Computed properties of TaSbO5 (Pmmm)

TaSbO5 was modelled from TaNbO5 (Pmm2; itself made from Ta2O5 by substitution) by replacing Nb by Sb.

Method
The geometry is from PBEsol (VASP, 520 eV cutoff) under symmetry constraints. Single-point runs followed with the hybrid HSE06 (VASP). Values from the machine-learned potential MACE-MPA-0+D3(BJ) follow a separate relaxation.

Computing times, on virtual CPUs of a shared server
Method | k-points | One run
PBEsol (VASP) | 6×2×6 | 2.7 min on 2 CPUs
mBJ (VASP) | 6×2×6 | 2.6 min on 12 CPUs
HSE06 (VASP) | 4×1×3 | 6.2 min on 4 CPUs
MACE-MPA-0+D3(BJ) | n/a | under 1 s on 1 CPU
One run is the wall time to compute the 14-atom cell from scratch, at fixed geometry with those k-points, plus any analysis of its bands, orbitals and charges, which differs between methods.

A machine-learned potential finds that this structure, once disturbed, distorts and gains at least 9 meV per atom. The HSE06 k-mesh misses a band edge, which was reached by a step of 0.31 eV along the PBEsol bands.

Properties
Property | Method and value
Band gap (eV) | PBEsol gives 0.59, HSE06 gives 2.11
Formation energy (eV/atom) | PBEsol gives −2.085
Volume per atom (Å³) | PBEsol gives 13.81, MACE-MPA-0+D3(BJ) gives 14.09
Bulk modulus (GPa) | MACE-MPA-0+D3(BJ) gives 184

In PBEsol the gap is indirect; the valence edge is mainly O p; the conduction edge is mainly Sb s and O p. In GPAW, PBEsol gives a band gap of 0.70 eV.

Stability
At 0 K, PBEsol finds it unstable, with imaginary vibration at the zone centre (down to 111i cm⁻¹).

Structure
The crystal is orthorhombic (Pmmm). Its primitive cell in extended XYZ format, in Å:
14
Lattice="0 3.8466 0 13.0767 0 0 0 0 -3.8426" pbc="T T T"
O 2.474 1.923 0
O 4.079 0 0
O 8.998 0 0
O 10.603 1.923 0
O 11.19 0 -1.921
O 8.56 1.923 -1.921
O 4.517 1.923 -1.921
O 6.538 1.923 0
O 0 0 0
O 1.886 0 -1.921
Sb 4.633 1.923 0
Sb 8.444 1.923 0
Ta 1.909 0 0
Ta 11.167 0 0